Relaxed structures: LaNiBN

Films of LaNiBN with (001) faces were cut to different thicknesses. Each has the bulk's composition, and bare surfaces. The in-plane lattice was held at the bulk's, and all atoms relaxed.

LaNiBN (P4/nmm), relaxed in PBEsol (CP2K):
{"group": "P4/nmm", "origin": 2, "cell": {"a": 3.72, "c": 7.402}, "sites": [["B", "2c", 0.25, 0.25, 0.3611], ["La", "2c", 0.25, 0.25, 0.8233], ["N", "2c", 0.25, 0.25, 0.1639], ["Ni", "2b", 0.25, 0.75, 0.5]]}

The (001) surface of LaNiBN (P4/nmm), 7.5 Å film, relaxed in PBE (Quantum ESPRESSO):
8
Lattice="3.7419 0 0 0 3.7419 0 0 0 18.0387" pbc="T T F"
N 0 1.871 6.481
La 1.871 0 6.622
B 0 1.871 7.925
Ni 0 0 9.019
Ni 1.871 1.871 9.019
B 1.871 0 10.114
La 0 1.871 11.417
N 1.871 0 11.558

The (001) surface of LaNiBN (P4/nmm), 7.5 Å film, relaxed in PBEsol (CP2K):
8
Lattice="3.7197 0 0 0 3.7197 0 0 0 18.0387" pbc="T T F"
N 0 1.86 6.527
La 1.86 0 6.672
B 0 1.86 7.987
Ni 0 0 9.019
Ni 1.86 1.86 9.019
B 1.86 0 10.052
La 0 1.86 11.367
N 1.86 0 11.512

The (001) surface of LaNiBN (P4/nmm), 14.9 Å film, relaxed in PBE (Quantum ESPRESSO):
16
Lattice="3.7419 0 0 0 3.7419 0 0 0 25.5103" pbc="T T F"
N 0 1.871 6.428
La 1.871 0 6.566
B 0 1.871 7.87
Ni 0 0 8.978
Ni 1.871 1.871 8.978
B 1.871 0 10.09
La 0 1.871 11.434
N 1.871 0 11.535
N 0 1.871 13.975
La 1.871 0 14.076
B 0 1.871 15.42
Ni 0 0 16.533
Ni 1.871 1.871 16.533
B 1.871 0 17.64
La 0 1.871 18.945
N 1.871 0 19.082

The (001) surface of LaNiBN (P4/nmm), 14.9 Å film, relaxed in PBEsol (CP2K):
16
Lattice="3.7197 0 0 0 3.7197 0 0 0 25.5103" pbc="T T F"
N 0 1.86 6.55
La 1.86 0 6.698
B 0 1.86 8.006
Ni 0 0 9.053
Ni 1.86 1.86 9.053
B 1.86 0 10.086
N 1.86 0 11.543
La 0 1.86 11.45
N 0 1.86 13.967
La 1.86 0 14.06
B 0 1.86 15.424
Ni 0 0 16.457
Ni 1.86 1.86 16.457
B 1.86 0 17.504
La 0 1.86 18.813
N 1.86 0 18.96

The (001) surface of LaNiBN (P4/nmm), 22.4 Å film, relaxed in PBE (Quantum ESPRESSO):
24
Lattice="3.7419 0 0 0 3.7419 0 0 0 32.982" pbc="T T F"
N 0 1.871 6.447
La 1.871 0 6.588
B 0 1.871 7.89
Ni 0 0 8.987
Ni 1.871 1.871 8.987
B 1.871 0 10.085
La 0 1.871 11.431
N 1.871 0 11.532
N 0 1.871 13.978
La 1.871 0 14.07
B 0 1.871 15.425
Ni 0 0 16.491
Ni 1.871 1.871 16.491
B 1.871 0 17.557
La 0 1.871 18.912
N 1.871 0 19.004
N 0 1.871 21.45
La 1.871 0 21.551
B 0 1.871 22.897
Ni 0 0 23.995
Ni 1.871 1.871 23.995
B 1.871 0 25.092
La 0 1.871 26.394
N 1.871 0 26.535

The (001) surface of LaNiBN (P4/nmm), 22.4 Å film, relaxed in PBEsol (CP2K):
24
Lattice="3.7197 0 0 0 3.7197 0 0 0 32.982" pbc="T T F"
N 0 1.86 6.585
La 1.86 0 6.728
B 0 1.86 8.041
Ni 0 0 9.089
Ni 1.86 1.86 9.089
B 1.86 0 10.13
La 0 1.86 11.491
N 1.86 0 11.588
N 0 1.86 14.017
La 1.86 0 14.105
B 0 1.86 15.475
Ni 0 0 16.491
Ni 1.86 1.86 16.491
B 1.86 0 17.507
La 0 1.86 18.877
N 1.86 0 18.965
N 0 1.86 21.394
La 1.86 0 21.49
B 0 1.86 22.852
Ni 0 0 23.893
Ni 1.86 1.86 23.893
B 1.86 0 24.941
La 0 1.86 26.254
N 1.86 0 26.397
